Relaxed structures: Sc2ZrN2

Films of Sc2ZrN2 with (11-20) faces were cut to different thicknesses. Each has the bulk's composition, and bare surfaces. Indices refer to the conventional cell of the ordered crystal (R-3m). The in-plane lattice was held at the bulk's, and all atoms relaxed.

The (11-20) surface of Sc2ZrN2 (R-3m), 6.4 Å film, relaxed in r2SCAN:
20
Lattice="8.1915 0.0024 0 -1.2798 5.4566 0 0 0 17.8174" pbc="T T F"
Sc 2.256 1.162 6.468
Sc 4.656 4.297 6.468
N 6.647 0.715 6.633
Zr -0.64 2.728 6.607
N 0.265 4.744 6.633
N 0.897 2.069 8.01
N 6.015 3.39 8.01
Zr 0 0 8.126
Sc 5.251 1.331 8.101
Sc 1.66 4.128 8.101
Sc 2.3 1.4 9.716
Zr -0.64 2.728 9.691
Sc 4.611 4.059 9.716
N 6.654 0.662 9.807
N 0.257 4.797 9.807
Zr 0 0 11.21
N 0.905 2.015 11.185
N 6.007 3.444 11.185
Sc 5.296 1.568 11.349
Sc 1.616 3.89 11.349

The (11-20) surface of Sc2ZrN2 (R-3m), 6.4 Å film, relaxed in PBEsol:
20
Lattice="8.1192 -0.0001 0 -1.2702 5.4153 0 0 0 17.8174" pbc="T T F"
Sc 2.226 1.17 6.495
Sc 4.623 4.245 6.495
N 6.577 0.704 6.632
Zr -0.635 2.708 6.628
N 0.272 4.711 6.632
N 0.898 2.059 8.027
N 5.951 3.356 8.027
Zr 0 0 8.14
Sc 5.218 1.308 8.116
Sc 1.631 4.107 8.116
Sc 2.266 1.4 9.701
Zr -0.635 2.708 9.677
Sc 4.583 4.016 9.701
N 6.586 0.649 9.79
N 0.263 4.767 9.79
Zr 0 0 11.189
N 0.907 2.003 11.186
N 5.942 3.412 11.186
Sc 5.258 1.537 11.322
Sc 1.591 3.878 11.322

The (11-20) surface of Sc2ZrN2 (R-3m), 8.0 Å film, relaxed in r2SCAN:
25
Lattice="8.1915 0.0024 0 -1.2798 5.4566 0 0 0 19.4232" pbc="T T F"
Sc 2.267 1.179 6.467
Sc 4.645 4.28 6.467
N 6.671 0.691 6.648
Zr -0.64 2.728 6.618
N 0.24 4.768 6.648
N 0.884 2.086 8.003
N 6.028 3.373 8.003
Zr 0 0 8.092
Sc 5.241 1.31 8.09
Sc 1.671 4.149 8.09
N 6.643 0.634 9.712
Sc 2.259 1.425 9.712
Zr -0.64 2.728 9.712
Sc 4.653 4.034 9.712
N 0.269 4.825 9.712
Zr 0 0 11.331
Sc 5.241 1.31 11.334
Sc 1.671 4.149 11.334
N 0.884 2.086 11.42
N 6.028 3.373 11.42
N 6.671 0.691 12.775
Zr -0.64 2.728 12.806
N 0.24 4.768 12.775
Sc 2.267 1.179 12.956
Sc 4.645 4.28 12.956

The (11-20) surface of Sc2ZrN2 (R-3m), 8.0 Å film, relaxed in PBEsol:
25
Lattice="8.1192 -0.0001 0 -1.2702 5.4153 0 0 0 19.4232" pbc="T T F"
Sc 2.235 1.19 6.507
Sc 4.614 4.225 6.507
N 6.594 0.676 6.651
Zr -0.635 2.708 6.65
N 0.255 4.739 6.651
N 0.884 2.082 8.031
N 5.965 3.333 8.031
Zr 0 0 8.099
Sc 5.208 1.291 8.107
Sc 1.641 4.124 8.107
N 6.575 0.625 9.712
Sc 2.227 1.417 9.712
Zr -0.635 2.708 9.712
Sc 4.622 3.999 9.712
N 0.274 4.791 9.712
Zr 0 0 11.324
Sc 5.208 1.291 11.316
Sc 1.641 4.124 11.316
N 0.884 2.082 11.392
N 5.965 3.333 11.392
N 6.594 0.676 12.772
Zr -0.635 2.708 12.773
N 0.255 4.739 12.772
Sc 2.235 1.19 12.916
Sc 4.614 4.225 12.916

The (11-20) surface of Sc2ZrN2 (R-3m), 9.6 Å film, relaxed in r2SCAN:
30
Lattice="8.1915 0.0024 0 -1.2798 5.4566 0 0 0 21.029" pbc="T T F"
Sc 2.224 1.195 6.448
Sc 4.688 4.263 6.448
N 6.665 0.689 6.622
Zr -0.64 2.728 6.562
N 0.247 4.77 6.622
N 0.88 2.092 8.031
N 6.032 3.367 8.031
Zr 0 0 8.102
Sc 5.262 1.303 8.075
Sc 1.65 4.156 8.075
N 6.648 0.636 9.713
Sc 2.237 1.448 9.696
Zr -0.64 2.728 9.665
Sc 4.675 4.011 9.696
N 0.263 4.823 9.713
Sc 5.314 1.283 11.333
N 0.903 2.095 11.316
N 6.009 3.364 11.316
Sc 1.597 4.176 11.333
Zr 0 0 11.364
Zr -0.64 2.728 12.927
N 6.672 0.639 12.998
Sc 2.29 1.428 12.954
Sc 4.622 4.031 12.954
N 0.24 4.82 12.998
N 0.887 2.041 14.407
N 6.025 3.418 14.407
Zr 0 0 14.467
Sc 5.328 1.535 14.581
Sc 1.584 3.924 14.581

The (11-20) surface of Sc2ZrN2 (R-3m), 9.6 Å film, relaxed in PBEsol:
30
Lattice="8.1192 -0.0001 0 -1.2702 5.4153 0 0 0 21.029" pbc="T T F"
Sc 2.203 1.198 6.493
Sc 4.646 4.217 6.493
N 6.592 0.678 6.635
Zr -0.635 2.708 6.611
N 0.257 4.737 6.635
N 0.88 2.084 8.05
N 5.969 3.331 8.05
Zr 0 0 8.12
Sc 5.224 1.283 8.104
Sc 1.625 4.132 8.104
N 6.582 0.624 9.719
Sc 2.208 1.439 9.698
Zr -0.635 2.708 9.672
Sc 4.642 3.976 9.698
N 0.267 4.791 9.719
Sc 5.277 1.268 11.331
N 0.902 2.083 11.31
N 5.947 3.332 11.31
Sc 1.572 4.147 11.331
Zr 0 0 11.357
Sc 2.26 1.424 12.925
Zr -0.635 2.708 12.909
Sc 4.589 3.991 12.925
N 6.604 0.623 12.979
N 0.245 4.792 12.979
Zr 0 0 14.418
N 0.892 2.03 14.394
N 5.957 3.386 14.394
Sc 5.281 1.509 14.536
Sc 1.568 3.906 14.536

The (11-20) surface of Sc2ZrN2 (R-3m), 11.2 Å film, relaxed in r2SCAN:
35
Lattice="8.1915 0.0024 0 -1.2798 5.4566 0 0 0 22.6348" pbc="T T F"
Sc 2.234 1.196 6.438
Sc 4.678 4.263 6.438
N 6.663 0.691 6.622
Zr -0.64 2.728 6.561
N 0.249 4.768 6.622
N 0.881 2.092 8.018
N 6.03 3.367 8.018
Zr 0 0 8.087
Sc 5.256 1.301 8.066
Sc 1.656 4.158 8.066
N 6.66 0.622 9.72
Sc 2.243 1.461 9.682
Zr -0.64 2.728 9.668
Sc 4.669 3.998 9.682
N 0.252 4.837 9.72
Zr 0 0 11.317
Sc 5.299 1.287 11.317
N 0.901 2.097 11.317
N 6.01 3.362 11.317
Sc 1.613 4.172 11.317
N 6.66 0.622 12.915
N 0.252 4.837 12.915
Sc 2.243 1.461 12.953
Zr -0.64 2.728 12.967
Sc 4.669 3.998 12.953
Zr 0 0 14.547
Sc 5.256 1.301 14.569
N 0.881 2.092 14.617
N 6.03 3.367 14.617
Sc 1.656 4.158 14.569
N 6.663 0.691 16.013
N 0.249 4.768 16.013
Zr -0.64 2.728 16.073
Sc 2.234 1.196 16.197
Sc 4.678 4.263 16.197

The (11-20) surface of Sc2ZrN2 (R-3m), 11.2 Å film, relaxed in PBEsol:
35
Lattice="8.1192 -0.0001 0 -1.2702 5.4153 0 0 0 22.6348" pbc="T T F"
Sc 2.208 1.199 6.488
Sc 4.641 4.216 6.488
N 6.592 0.68 6.638
Zr -0.635 2.708 6.611
N 0.257 4.735 6.638
N 0.883 2.081 8.048
N 5.967 3.334 8.048
Zr 0 0 8.117
Sc 5.221 1.28 8.099
Sc 1.629 4.135 8.099
N 6.588 0.614 9.728
Sc 2.212 1.451 9.695
Zr -0.635 2.708 9.679
Sc 4.637 3.964 9.695
N 0.261 4.801 9.728
Zr 0 0 11.317
Sc 5.261 1.273 11.317
N 0.898 2.085 11.317
N 5.951 3.33 11.317
Sc 1.588 4.142 11.317
N 6.588 0.614 12.907
Sc 2.212 1.451 12.94
Sc 4.637 3.964 12.94
N 0.261 4.801 12.907
Zr -0.635 2.708 12.956
Zr 0 0 14.517
Sc 5.221 1.28 14.536
Sc 1.629 4.135 14.536
N 0.883 2.081 14.587
N 5.967 3.334 14.587
N 6.592 0.68 15.997
Zr -0.635 2.708 16.024
N 0.257 4.735 15.997
Sc 2.208 1.199 16.146
Sc 4.641 4.216 16.146
